Relaxed structures: TaMoSe3Te

In a sheet of TaMoSe3Te, one Mo atom in 6 (next to 3 Se and 3 Te) was replaced by Cr or Ga. All runs used one cell of 36 atoms, in which the atoms and the in-plane lattice relaxed.

A sheet of TaMoSe3Te, relaxed in r2SCAN:
36
Lattice="11.8987 0 0 0 10.3521 0 0 0 16.8589" pbc="T T F"
Te 2.014 0 6.51
Te 2.014 3.451 6.51
Te 2.014 6.901 6.51
Se 10.91 1.725 6.708
Se 10.91 5.176 6.708
Se 10.91 8.627 6.708
Se 7.943 0 6.825
Se 4.943 1.725 6.773
Se 7.943 3.451 6.825
Se 4.943 5.176 6.773
Se 7.943 6.901 6.825
Se 4.943 8.627 6.773
Mo 0.98 1.725 8.341
Mo 0.98 5.176 8.341
Mo 0.98 8.627 8.341
Mo 3.977 0 8.409
Ta 10.022 0 8.398
Ta 6.815 1.725 8.447
Mo 3.977 3.451 8.409
Ta 10.022 3.451 8.398
Ta 6.815 5.176 8.447
Mo 3.977 6.901 8.409
Ta 10.022 6.901 8.398
Ta 6.815 8.627 8.447
Se 1.947 0 9.939
Se 1.947 3.451 9.939
Se 1.947 6.901 9.939
Se 7.988 0 10.04
Se 7.988 3.451 10.04
Se 7.988 6.901 10.04
Se 10.97 1.725 10.053
Se 10.97 5.176 10.053
Se 10.97 8.627 10.053
Te 4.865 1.725 10.361
Te 4.865 5.176 10.361
Te 4.865 8.627 10.361

A sheet of TaMoSe3Te, relaxed in PBEsol:
36
Lattice="11.7152 0 0 0 10.1813 0 0 0 16.8589" pbc="T T F"
Te 1.98 0 6.504
Te 1.98 3.394 6.504
Te 1.98 6.788 6.504
Se 10.756 1.697 6.7
Se 10.756 5.091 6.7
Se 10.756 8.484 6.7
Se 7.816 0 6.809
Se 4.851 1.697 6.757
Se 7.816 3.394 6.809
Se 4.851 5.091 6.757
Se 7.816 6.788 6.809
Se 4.851 8.484 6.757
Mo 3.909 0 8.405
Ta 9.865 0 8.4
Mo 0.973 1.697 8.352
Ta 6.718 1.697 8.439
Mo 3.909 3.394 8.405
Ta 9.865 3.394 8.4
Mo 0.973 5.091 8.352
Ta 6.718 5.091 8.439
Mo 3.909 6.788 8.405
Ta 9.865 6.788 8.4
Mo 0.973 8.484 8.352
Ta 6.718 8.484 8.439
Se 1.92 0 9.963
Se 7.857 0 10.048
Se 1.92 3.394 9.963
Se 7.857 3.394 10.048
Se 1.92 6.788 9.963
Se 7.857 6.788 10.048
Se 10.811 1.697 10.068
Se 10.811 5.091 10.068
Se 10.811 8.484 10.068
Te 4.785 1.697 10.36
Te 4.785 5.091 10.36
Te 4.785 8.484 10.36

Cr substituting for Mo (next to 3 Se and 3 Te) in a sheet of TaMoSe3Te, 1 in 6, spin-polarized, relaxed in r2SCAN:
36
Lattice="11.9152 0 0 0 10.3644 0 0 0 16.8589" pbc="T T F"
Te 2.009 0 6.524
Te 2.024 3.462 6.506
Te 2.024 6.902 6.506
Se 10.906 1.744 6.71
Se 10.94 5.182 6.671
Se 10.906 8.62 6.71
Se 7.919 0 6.833
Se 4.928 1.706 6.844
Se 7.962 3.468 6.796
Se 4.991 5.182 6.777
Se 7.962 6.896 6.796
Se 4.928 8.659 6.844
Mo 0.963 1.746 8.334
Mo 0.979 5.182 8.336
Mo 0.963 8.618 8.334
Cr 3.899 0 8.416
Ta 10.054 0 8.388
Ta 6.869 1.806 8.443
Mo 3.982 3.504 8.413
Ta 10.028 3.519 8.397
Ta 10.028 6.845 8.397
Mo 3.982 6.861 8.413
Ta 6.869 8.559 8.443
Ta 6.888 5.182 8.459
Se 1.945 0 9.912
Se 1.949 3.462 9.938
Se 1.949 6.902 9.938
Se 7.972 0 10.019
Se 10.968 1.738 10.038
Se 10.968 8.626 10.038
Se 8.018 3.464 10.073
Se 11.005 5.182 10.083
Se 8.018 6.901 10.073
Te 4.861 1.717 10.317
Te 4.861 8.647 10.317
Te 4.911 5.182 10.374

Cr substituting for Mo (next to 3 Se and 3 Te) in a sheet of TaMoSe3Te, 1 in 6, spin-polarized, relaxed in PBEsol:
36
Lattice="11.6892 0 0 0 10.1634 0 0 0 16.8589" pbc="T T F"
Te 1.977 3.395 6.492
Te 1.977 6.768 6.492
Te 2.029 0 6.553
Se 10.739 1.696 6.697
Se 4.854 5.082 6.737
Se 10.729 5.082 6.686
Se 10.739 8.467 6.697
Se 7.792 0 6.812
Se 4.799 1.639 6.823
Se 7.798 3.394 6.798
Se 7.798 6.769 6.798
Se 4.799 8.524 6.823
Mo 0.968 5.082 8.346
Cr 3.871 0 8.416
Ta 9.858 0 8.398
Mo 0.977 1.712 8.35
Ta 6.723 1.721 8.436
Mo 3.896 3.41 8.403
Ta 9.839 3.4 8.398
Ta 6.697 5.082 8.443
Mo 3.896 6.753 8.403
Ta 9.839 6.763 8.398
Ta 6.723 8.442 8.436
Mo 0.977 8.451 8.35
Se 1.962 0 9.92
Se 7.833 0 10.041
Se 1.915 3.401 9.97
Se 1.915 6.762 9.97
Se 10.792 1.696 10.068
Se 7.844 3.393 10.058
Se 10.787 5.082 10.075
Se 7.844 6.771 10.058
Se 10.792 8.467 10.068
Te 4.741 1.656 10.308
Te 4.741 8.507 10.308
Te 4.786 5.082 10.381
